Relaxed structures: BaPaO3

In BaPaO3, every Pa atom was replaced by Zr, Nb or Ta. Each began in the structure of BaPaO3, and the atoms and the lattice relaxed within its symmetry.

BaPaO3 (Pm-3m), spin-polarized, unstable to distortion according to a learned potential, relaxed in PBEsol (our DFT code):
{"group": "Pm-3m", "cell": {"a": 4.44}, "sites": [["Ba", "1b", 0.5, 0.5, 0.5], ["O", "3d", 0, 0, 0.5], ["Pa", "1a", 0, 0, 0]]}

BaPaO3 (Pm-3m), spin-polarized, unstable to distortion according to a learned potential, relaxed in AM05 (VASP):
{"group": "Pm-3m", "cell": {"a": 4.445}, "sites": [["Ba", "1b", 0.5, 0.5, 0.5], ["O", "3d", 0, 0, 0.5], ["Pa", "1a", 0, 0, 0]]}

BaPaO3 (Pm-3m), spin-polarized, unstable to distortion according to a learned potential, relaxed in r2SCAN (our DFT code):
{"group": "Pm-3m", "cell": {"a": 4.49}, "sites": [["Ba", "1b", 0.5, 0.5, 0.5], ["O", "3d", 0, 0, 0.5], ["Pa", "1a", 0, 0, 0]]}

BaNbO3 (Pm-3m), relaxed in AM05 (VASP) (doubtful: the pseudopotential, basis or grid may have caused an error):
{"group": "Pm-3m", "cell": {"a": 4.1}, "sites": [["Ba", "1b", 0.5, 0.5, 0.5], ["Nb", "1a", 0, 0, 0], ["O", "3d", 0, 0, 0.5]]}

BaTaO3 (Pm-3m), held on the lattice of BaPaO3, relaxed in PBEsol (our DFT code):
{"group": "Pm-3m", "cell": {"a": 4.44}, "sites": [["Ba", "1b", 0.5, 0.5, 0.5], ["O", "3d", 0, 0, 0.5], ["Ta", "1a", 0, 0, 0]]}

BaTaO3 (Pm-3m), held on the lattice of BaPaO3, relaxed in AM05 (VASP):
{"group": "Pm-3m", "cell": {"a": 4.445}, "sites": [["Ba", "1b", 0.5, 0.5, 0.5], ["O", "3d", 0, 0, 0.5], ["Ta", "1a", 0, 0, 0]]}

BaTaO3 (Pm-3m), held on the lattice of BaPaO3, relaxed in r2SCAN (our DFT code):
{"group": "Pm-3m", "cell": {"a": 4.49}, "sites": [["Ba", "1b", 0.5, 0.5, 0.5], ["O", "3d", 0, 0, 0.5], ["Ta", "1a", 0, 0, 0]]}
